Relaxed structures: Ti2Ir2Co2ZnAl

One point defect at a time was put into Ti2Ir2Co2ZnAl: Zn-on-Al antisite; Ir-on-Ti antisite (site 2 of 2). The perfect cell has 32 atoms. Its lattice was held, and the atoms relaxed.

A neutral Zn-on-Al antisite in Ti2Ir2Co2ZnAl (P-4m2), 32-atom cell, spin-polarized, relaxed in r2SCAN:
{"group": "I-4m2", "cell": {"a": 8.455, "c": 11.952}, "sites": [["Al", "2a", 0, 0, 0], ["Al", "4f", 0, 0.5, 0], ["Co", "8i", 0, 0.2486, 0.8755], ["Co", "8i", 0, 0.2513, 0.3744], ["Ir", "8i", 0, 0.2496, 0.1222], ["Ir", "8i", 0, 0.2531, 0.6238], ["Ti", "2c", 0, 0.5, 0.25], ["Ti", "2d", 0, 0.5, 0.75], ["Ti", "4e", 0, 0, 0.2514], ["Ti", "8g", 0.2487, 0.2487, 0.5], ["Zn", "2b", 0, 0, 0.5], ["Zn", "8h", 0.2497, 0.2503, 0.25]]}

A neutral Zn-on-Al antisite in Ti2Ir2Co2ZnAl (P-4m2), 32-atom cell, spin-polarized, relaxed in PBEsol:
{"group": "I-4m2", "cell": {"a": 8.392, "c": 11.855}, "sites": [["Al", "2a", 0, 0, 0], ["Al", "4f", 0, 0.5, 0.0001], ["Co", "8i", 0, 0.2486, 0.8758], ["Co", "8i", 0, 0.2516, 0.3746], ["Ir", "8i", 0, 0.2495, 0.1227], ["Ir", "8i", 0, 0.2528, 0.6241], ["Ti", "2c", 0, 0.5, 0.25], ["Ti", "2d", 0, 0.5, 0.75], ["Ti", "4e", 0, 0, 0.2516], ["Ti", "8g", 0.2485, 0.2485, 0.5], ["Zn", "2b", 0, 0, 0.5], ["Zn", "8h", 0.2497, 0.2503, 0.25]]}

A neutral Ir-on-Ti antisite (site 2 of 2) in Ti2Ir2Co2ZnAl (P-4m2), 32-atom cell, spin-polarized, relaxed in r2SCAN:
{"group": "I-4m2", "cell": {"a": 8.455, "c": 11.952}, "sites": [["Al", "8h", 0.2491, 0.2509, 0.25], ["Co", "8i", 0, 0.2491, 0.3753], ["Co", "8i", 0, 0.253, 0.8744], ["Ir", "2d", 0, 0.5, 0.75], ["Ir", "8i", 0, 0.2505, 0.6277], ["Ir", "8i", 0, 0.2506, 0.1282], ["Ti", "2c", 0, 0.5, 0.25], ["Ti", "4e", 0, 0, 0.2516], ["Ti", "8g", 0.2486, 0.2486, 0.5], ["Zn", "2a", 0, 0, 0], ["Zn", "2b", 0, 0, 0.5], ["Zn", "4f", 0, 0.5, 0.0019]]}

A neutral Ir-on-Ti antisite (site 2 of 2) in Ti2Ir2Co2ZnAl (P-4m2), 32-atom cell, spin-polarized, relaxed in PBEsol:
{"group": "I-4m2", "cell": {"a": 8.392, "c": 11.855}, "sites": [["Al", "8h", 0.2481, 0.2519, 0.75], ["Co", "8i", 0, 0.2484, 0.8764], ["Co", "8i", 0, 0.2496, 0.3747], ["Ir", "2d", 0, 0.5, 0.75], ["Ir", "8i", 0, 0.2499, 0.6264], ["Ir", "8i", 0, 0.2507, 0.1281], ["Ti", "2c", 0, 0.5, 0.25], ["Ti", "4e", 0, 0, 0.2511], ["Ti", "8g", 0.2495, 0.2495, 0.5], ["Zn", "2a", 0, 0, 0], ["Zn", "2b", 0, 0, 0.5], ["Zn", "4f", 0, 0.5, 0.0003]]}

A neutral Ir-on-Ti antisite (site 2 of 2) in Ti2Ir2Co2ZnAl (P-4m2), 32-atom cell, spin-polarized, relaxed in r2SCAN+rVV10:
{"group": "I-4m2", "cell": {"a": 8.429, "c": 11.918}, "sites": [["Al", "8h", 0.2494, 0.2506, 0.25], ["Co", "8i", 0, 0.2491, 0.3753], ["Co", "8i", 0, 0.2526, 0.8746], ["Ir", "2d", 0, 0.5, 0.75], ["Ir", "8i", 0, 0.2504, 0.6274], ["Ir", "8i", 0, 0.2506, 0.1281], ["Ti", "2c", 0, 0.5, 0.25], ["Ti", "4e", 0, 0, 0.2515], ["Ti", "8g", 0.2487, 0.2487, 0.5], ["Zn", "2a", 0, 0, 0], ["Zn", "2b", 0, 0, 0.5], ["Zn", "4f", 0, 0.5, 0.0018]]}
